Crystal record: SrCrSiO5 (C2/c)

The starting structure is that of CaTiGeO5 (C2/c), with Ti replaced by Cr, Ge replaced by Si, and Ca replaced by Sr.

VASP relaxed the atoms and the lattice in PBE+U, with PBE PAW potentials (O, Si, Cr_pv, Sr_sv), a 520 eV cutoff, Gaussian smearing of 0.05 eV, U = 3.7 eV on Cr d and 5×5×4 k-points along the computed cell's own vectors. r2SCAN was run once at that geometry, with no U, from the same starting spins. Its potential for Cr has the 3p shell in the core. The spins are collinear and spin–orbit coupling is left out, so no moment has an orbital part. An atom's moment is the part within a sphere round it, so the atoms' moments needn't add up to the cell's. In a test, such moments on V to Ni lay typically 0.2 to 0.4 μB from measured ordered moments. In a test, a search of spin orders like the one below ended with antiparallel spins for three in four known antiferromagnets, and with parallel ones for seven in eight ferromagnets.

Computing times, on virtual CPUs of a shared server
Method | k-points | Work | Runs | Total CPU time
PBE+U (VASP) | 5×5×4 | 1 cell of 16 atoms, relaxed | 3 | 61 min
r2SCAN (VASP) | 5×5×4 | 1 cell of 16 atoms, fixed geometry | 1 | 47 min
A total includes any relaxation, mostly from another method's geometry, and further runs for band edges, spin states, other properties or references, whose cells and meshes can differ.

The PBE+U formation energy is against the pure elements, each relaxed by the same method but with no U on Cr. It includes the fitted corrections of Wang et al. (2021) that the Materials Project uses: −0.687 eV for each O and −1.999 eV for each Cr. In a test on known compounds, such values lay typically 0.05 eV per atom from measured enthalpies, and over 0.18 in one case of ten. It doesn't show whether the crystal is stable against other compounds.

The crystal is monoclinic, C2/c (No. 15), with a = 6.728 Å, b = 8.953 Å, c = 7.068 Å, β = 113.9°. These and the sites are of the conventional cell, and the computed one has 16 atoms.

Element | Site | Position | Spin moment in PBE+U (μB) | Spin moment in r2SCAN (μB)
O | 4e | 0, 0.4472, 1/4 | −0.24 | −0.25
O | 8f | 0.3095, 0.4270, 0.0957 | −0.01 | 0.01
O | 8f | 0.0942, 0.7090, 0.1102 | −0.01 | 0.00
Si | 4e | 0, 0.1876, 3/4 | 0.00 | 0.00
Cr | 4b | 0, 1/2, 0 | 2.27 | 2.19
Sr | 4e | 0, 0.1675, 1/4 | 0.00 | 0.00

Property | Method and value
Net spin moment of the 16-atom cell | PBE+U gives 4.00 μB, r2SCAN gives 4.00 μB
Formation energy | PBE+U gives −2.885 eV/atom
Volume | PBE+U gives 12.16 Å³ per atom

In PBE+U the state given has parallel spins, and a gap at the computed k-points. Its spins started with sizes of 4 μB on Cr. The crystal was first relaxed from a start with parallel spins, and one other pattern of signs was then tried at that geometry. The first state is the one given. The other had antiparallel spins that cancel, and lay 98 meV per atom of Cr above it. An order that wasn't tried may lie lower. The relaxation kept the symmetry of the atoms and their starting spins. Any distortions of under 0.02 Å were then averaged out.